Tetragonal Sr4VMn2O10 from first principles

The starting structure is that of Sr4V3O10 (I4/mmm), with the V on one of its sites replaced by Mn.

VASP relaxed the atoms and the lattice in PBE+U, with PBE PAW potentials (O, V_pv, Mn_pv, Sr_sv), a 520 eV cutoff, Gaussian smearing of 0.05 eV, U = 3.25 eV on V d, U = 3.9 eV on Mn d and 6×6×6 k-points along the computed cell's own vectors. r2SCAN was run once at that geometry, with no U, from the same starting spins. The spins are collinear and spin–orbit coupling is left out, so no moment has an orbital part. An atom's moment is the part within a sphere round it, so the atoms' moments needn't add up to the cell's. In a test, such moments on V to Ni lay typically 0.2 to 0.4 μB from measured ordered moments. In a test, a search of spin orders like the one below ended with antiparallel spins for three in four known antiferromagnets, and with parallel ones for seven in eight ferromagnets.

Computing times, on virtual CPUs of a shared server
Method | k-points | Work | Runs | Total CPU time
PBE+U (VASP) | 6×6×6 | 1 cell of 17 atoms, relaxed | 6 | 3.6 h
r2SCAN (VASP) | 6×6×6 | 1 cell of 17 atoms, fixed geometry | 1 | 61 min
A total includes any relaxation, mostly from another method's geometry, and further runs for band edges, spin states, other properties or references, whose cells and meshes can differ.

A machine-learned potential finds that the relaxed structure, once disturbed, distorts and gains about 6 meV per atom or more. In a metal, r2SCAN tends to overstate moments. The PBE+U formation energy is against the pure elements, each relaxed by the same method but with no U on V or Mn. It includes the fitted corrections of Wang et al. (2021) that the Materials Project uses: −0.687 eV for each O, −1.700 eV for each V and −1.668 eV for each Mn. In a test on known compounds, such values lay typically 0.05 eV per atom from measured enthalpies, and over 0.18 in one case of ten. It doesn't show whether the crystal is stable against other compounds.

The crystal is tetragonal (I4/mmm). Its 17-atom cell in extended XYZ format, in Å:
17
Lattice="0 -3.9122 0 -3.9122 0 0 1.9561 -1.9561 -13.9382" pbc="T T T"
O 0 -3.912 -5.828
O -1.956 -1.956 -8.11
O 0 -1.956 -3.825
O -1.956 -3.912 -3.825
O -1.956 -3.912 -10.113
O 0 -1.956 -10.113
O 0 -3.912 -1.858
O -1.956 0 0
O -1.956 -1.956 -12.08
O 0 -1.956 0
V 0 0 0
Mn 0 -3.912 -3.924
Mn -1.956 -1.956 -10.014
Sr 0 -3.912 -8.33
Sr -1.956 -1.956 -5.608
Sr 0 -3.912 -11.943
Sr -1.956 -1.956 -1.995

Spin moments in μB, in the same order of atoms:
PBE+U: −0.06 −0.06 −0.05 −0.05 −0.05 −0.05 −0.04 −0.03 −0.04 −0.03 0.37 3.45 3.45 0.00 0.00 0.00 0.00
r2SCAN: 0.00 0.00 0.01 0.01 0.01 0.01 −0.02 0.00 −0.02 0.00 0.18 3.19 3.19 0.00 0.00 0.00 0.00

Property | Method and value
Net spin moment of the 17-atom cell | PBE+U gives 6.97 μB, r2SCAN gives 6.79 μB
Formation energy | PBE+U gives −2.731 eV/atom
Volume | PBE+U gives 12.55 Å³ per atom

In PBE+U the state given has parallel spins, and no gap or one of under 0.1 eV. Its spins started with sizes of 3 μB on V and 5 μB on Mn. The crystal was first relaxed from a start with parallel spins, and two other patterns of signs were then tried at that geometry. The first state is the one given. The nearest other had antiparallel spins that don't cancel, with a net moment of 6.42 μB for this cell, and lay 2 meV per atom of Mn or V above it. So small a difference leaves the true order open. The relaxation kept the symmetry of the atoms and their starting spins. Any distortions of under 0.02 Å were then averaged out.